Relaxed structures: Ta2NbP3

Films of Ta2NbP3 with (010) faces were cut to different thicknesses. Each has the bulk's composition, and bare surfaces. Indices refer to the conventional cell of the ordered crystal (Amm2). On the hexagonal axes of the simpler crystal in which Nb and Ta aren't told apart, (010) is of the type {11-20}. The in-plane lattice was held at the bulk's, and all atoms relaxed.

The (010) surface of Ta2NbP3 (Amm2), 4.9 Å film, relaxed in PBEsol (doubtful: the cell's symmetry or starting geometry may have kept it from a lower structure):
18
Lattice="3.3173 0 0 0 17.0798 0 0 0 16.2843" pbc="T T F"
P 3.317 12.044 6.185
P 3.317 0.893 6.343
P 3.317 6.891 6.474
Nb 1.658 8.702 6.633
Ta 1.658 2.679 6.848
Ta 1.658 13.845 6.837
Nb 1.658 0.139 8.142
P 3.317 4.051 8.142
Ta 1.658 6.022 8.142
P 3.317 9.613 8.142
Ta 1.658 11.496 8.142
P 3.317 15.21 8.142
Ta 1.658 2.679 9.437
Ta 1.658 13.845 9.448
Nb 1.658 8.702 9.651
P 3.317 6.891 9.81
P 3.317 0.893 9.942
P 3.317 12.044 10.1

The (010) surface of Ta2NbP3 (Amm2), 6.6 Å film, relaxed in PBEsol (doubtful: the cells may differ in a second way, such as a distortion that only some of them made, so their differences needn't come from the stated change):
24
Lattice="3.3173 0 0 0 17.0798 0 0 0 17.9265" pbc="T T F"
P 3.317 0.85 5.911
Ta 1.658 2.66 6.068
P 3.317 7.419 6.54
P 3.317 11.502 6.87
Nb 1.658 9.204 7.136
Ta 1.658 13.407 7.198
P 3.317 4.085 7.326
Nb 1.658 16.928 7.581
Ta 1.658 6.051 7.91
P 3.317 15.026 8.145
Ta 1.658 2.919 8.879
P 3.317 9.58 8.926
P 3.317 1.04 9
Ta 1.658 11.459 9.048
P 3.317 6.486 9.782
Ta 1.658 14.591 10.017
Nb 1.658 8.389 10.346
P 3.317 12.625 10.6
Ta 1.658 4.867 10.728
Nb 1.658 0.664 10.79
P 3.317 2.962 11.056
P 3.317 15.958 11.386
Ta 1.658 11.2 11.858
P 3.317 9.39 12.015

The (010) surface of Ta2NbP3 (Amm2), 8.2 Å film, relaxed in PBEsol (doubtful: the cell's symmetry or starting geometry may have kept it from a lower structure):
30
Lattice="3.3173 0 0 0 17.0798 0 0 0 19.5687" pbc="T T F"
P 3.317 12.296 6.429
P 3.316 0.993 6.461
P 3.317 6.702 6.493
Nb 1.658 8.484 6.638
Ta 1.658 2.756 6.743
Ta 1.658 14.071 6.762
Nb 1.658 0.038 8.121
Ta 1.658 5.754 8.138
P 3.317 9.509 8.14
Ta 1.658 11.404 8.132
P 3.316 3.862 8.173
P 3.317 15.218 8.16
P 3.317 0.945 9.784
Ta 1.658 2.847 9.784
P 3.317 6.668 9.784
Nb 1.658 8.56 9.784
P 3.317 12.314 9.784
Ta 1.658 14.221 9.784
Nb 1.658 0.038 11.447
P 3.317 3.862 11.396
Ta 1.658 5.754 11.431
P 3.317 9.509 11.429
Ta 1.658 11.404 11.437
P 3.317 15.218 11.409
Ta 1.658 2.756 12.826
Ta 1.658 14.071 12.806
Nb 1.658 8.484 12.93
P 3.317 0.993 13.107
P 3.317 6.702 13.075
P 3.317 12.296 13.139

The (010) surface of Ta2NbP3 (Amm2), 9.9 Å film, relaxed in PBEsol (doubtful: the cells may differ in a second way, such as a distortion that only some of them made, so their differences needn't come from the stated change):
36
Lattice="3.3173 0 0 0 17.0798 0 0 0 21.2109" pbc="T T F"
P 3.316 0.917 6.22
P 3.316 7.176 6.417
P 3.316 11.535 6.492
Ta 1.658 2.673 6.601
Nb 1.658 9.021 6.777
Ta 1.658 13.471 6.888
P 3.316 4.079 7.837
Nb 1.658 16.99 7.856
Ta 1.658 6.042 8
P 3.316 15 8.017
P 3.316 9.553 8.51
Ta 1.658 11.399 8.568
Ta 1.658 2.91 9.432
P 3.316 0.967 9.461
P 3.316 6.73 9.778
Ta 1.658 14.255 9.84
Nb 1.658 8.603 10.071
P 3.316 12.397 10.152
Nb 1.658 0.063 11.14
P 3.316 3.857 11.058
Ta 1.658 5.715 11.371
P 3.316 15.27 11.433
P 3.316 9.507 11.749
Ta 1.658 11.45 11.779
Ta 1.658 2.859 12.642
P 3.316 1.014 12.701
P 3.316 6.46 13.194
Ta 1.658 14.582 13.211
Nb 1.658 8.45 13.355
P 3.316 12.619 13.374
Ta 1.658 4.931 14.323
Nb 1.658 0.481 14.434
Ta 1.658 11.213 14.61
P 3.316 2.995 14.719
P 3.316 15.716 14.794
P 3.316 9.457 14.991
